Relaxed structures: CaSiTeO6

A uniaxial stress strained CaSiTeO6 along [0001]. Positive strain is tensile. The atoms and the rest of the lattice relaxed, so that the only stress is the imposed one.

CaSiTeO6 (P-6c2), relaxed in AM05 (VASP):
{"group": "P-6c2", "cell": {"a": 4.925, "c": 10.297}, "sites": [["Ca", "2f", "2/3", "1/3", 0.25], ["O", "12l", 0.0308, 0.3135, 0.1012], ["Si", "2a", 0, 0, 0], ["Te", "2c", "1/3", "2/3", 0]]}

CaSiTeO6 (P-6c2), +1.5% uniaxial strain along [0001], relaxed in r2SCAN (our DFT code):
{"group": "P-6c2", "cell": {"a": 4.901, "c": 10.43}, "sites": [["Ca", "2f", "2/3", "1/3", 0.25], ["O", "12l", 0.0311, 0.3143, 0.0994], ["Si", "2a", 0, 0, 0], ["Te", "2c", "1/3", "2/3", 0]]}

CaSiTeO6 (P-6c2), +1.5% uniaxial strain along [0001], relaxed in PBEsol (our DFT code):
{"group": "P-6c2", "cell": {"a": 4.91, "c": 10.399}, "sites": [["Ca", "2f", "2/3", "1/3", 0.25], ["O", "12l", 0.03, 0.3133, 0.1005], ["Si", "2a", 0, 0, 0], ["Te", "2c", "1/3", "2/3", 0]]}

CaSiTeO6 (P-6c2), +1.5% uniaxial strain along [0001], relaxed in AM05 (VASP):
{"group": "P-6c2", "cell": {"a": 4.918, "c": 10.452}, "sites": [["Ca", "2f", "2/3", "1/3", 0.25], ["O", "12l", 0.0304, 0.3135, 0.1], ["Si", "2a", 0, 0, 0], ["Te", "2c", "1/3", "2/3", 0]]}

CaSiTeO6 (P-6c2), +3% uniaxial strain along [0001], relaxed in r2SCAN (our DFT code):
{"group": "P-6c2", "cell": {"a": 4.894, "c": 10.584}, "sites": [["Ca", "2f", "2/3", "1/3", 0.25], ["O", "12l", 0.0307, 0.3143, 0.0983], ["Si", "2a", 0, 0, 0], ["Te", "2c", "1/3", "2/3", 0]]}

CaSiTeO6 (P-6c2), +3% uniaxial strain along [0001], relaxed in PBEsol (our DFT code):
{"group": "P-6c2", "cell": {"a": 4.903, "c": 10.553}, "sites": [["Ca", "2f", "2/3", "1/3", 0.25], ["O", "12l", 0.0295, 0.3132, 0.0994], ["Si", "2a", 0, 0, 0], ["Te", "2c", "1/3", "2/3", 0]]}

CaSiTeO6 (P-6c2), +3% uniaxial strain along [0001], relaxed in AM05 (VASP):
{"group": "P-6c2", "cell": {"a": 4.91, "c": 10.606}, "sites": [["Ca", "2f", "2/3", "1/3", 0.25], ["O", "12l", 0.03, 0.3135, 0.0989], ["Si", "2a", 0, 0, 0], ["Te", "2c", "1/3", "2/3", 0]]}

CaSiTeO6 (P-6c2), +4.5% uniaxial strain along [0001], relaxed in r2SCAN (our DFT code):
{"group": "P-6c2", "cell": {"a": 4.887, "c": 10.739}, "sites": [["Ca", "2f", "2/3", "1/3", 0.25], ["O", "12l", 0.0303, 0.3143, 0.0972], ["Si", "2a", 0, 0, 0], ["Te", "2c", "1/3", "2/3", 0]]}

CaSiTeO6 (P-6c2), +4.5% uniaxial strain along [0001], relaxed in PBEsol (our DFT code):
{"group": "P-6c2", "cell": {"a": 4.896, "c": 10.706}, "sites": [["Ca", "2f", "2/3", "1/3", 0.25], ["O", "12l", 0.0291, 0.3132, 0.0983], ["Si", "2a", 0, 0, 0], ["Te", "2c", "1/3", "2/3", 0]]}

CaSiTeO6 (P-6c2), +4.5% uniaxial strain along [0001], relaxed in AM05 (VASP):
{"group": "P-6c2", "cell": {"a": 4.904, "c": 10.76}, "sites": [["Ca", "2f", "2/3", "1/3", 0.25], ["O", "12l", 0.0296, 0.3135, 0.0978], ["Si", "2a", 0, 0, 0], ["Te", "2c", "1/3", "2/3", 0]]}

CaSiTeO6 (P-6c2), +4.5% uniaxial strain along [0001], relaxed in r2SCAN+D3(BJ)-ATM (our DFT code):
{"group": "P-6c2", "cell": {"a": 4.878, "c": 10.685}, "sites": [["Ca", "2f", "2/3", "1/3", 0.25], ["O", "12l", 0.03, 0.3143, 0.0976], ["Si", "2a", 0, 0, 0], ["Te", "2c", "1/3", "2/3", 0]]}

CaSiTeO6 (P-6c2), +4.5% uniaxial strain along [0001], other dimensions held, relaxed in r2SCAN (our DFT code):
{"group": "P-6c2", "cell": {"a": 4.909, "c": 10.739}, "sites": [["Ca", "2f", "2/3", "1/3", 0.25], ["O", "12l", 0.0312, 0.3145, 0.0971], ["Si", "2a", 0, 0, 0], ["Te", "2c", "1/3", "2/3", 0]]}

CaSiTeO6 (P-6c2), +4.5% uniaxial strain along [0001], other dimensions held, relaxed in PBEsol (our DFT code):
{"group": "P-6c2", "cell": {"a": 4.919, "c": 10.706}, "sites": [["Ca", "2f", "2/3", "1/3", 0.25], ["O", "12l", 0.03, 0.3134, 0.0982], ["Si", "2a", 0, 0, 0], ["Te", "2c", "1/3", "2/3", 0]]}

CaSiTeO6 (P-6c2), +4.5% uniaxial strain along [0001], other dimensions held, relaxed in AM05 (VASP):
{"group": "P-6c2", "cell": {"a": 4.926, "c": 10.76}, "sites": [["Ca", "2f", "2/3", "1/3", 0.25], ["O", "12l", 0.0305, 0.3136, 0.0977], ["Si", "2a", 0, 0, 0], ["Te", "2c", "1/3", "2/3", 0]]}
